Relaxed structures: CdHgSTe

Films of CdHgSTe with (11-20) faces were cut to different thicknesses. Each has the bulk's composition, and bare surfaces. Indices refer to the conventional cell of the ordered crystal (R3m). The in-plane lattice was held at the bulk's, and all atoms relaxed.

The (11-20) surface of CdHgSTe (R3m), 6.5 Å film, relaxed in PBEsol:
12
Lattice="7.5828 -0.0048 0 -2.5111 7.136 0 0 0 17.3644" pbc="T T F"
Te 3.768 2.726 6.177
S -1.178 6.17 6.504
Cd 3.512 0.098 6.887
Hg 6.163 3.733 7.043
S 0.155 2.563 8.682
Cd 2.597 3.331 8.682
Te 2.762 6.14 8.682
Hg -2.137 7.083 8.682
Hg 6.163 3.733 10.321
Cd 3.512 0.098 10.477
S -1.178 6.17 10.861
Te 3.768 2.726 11.187
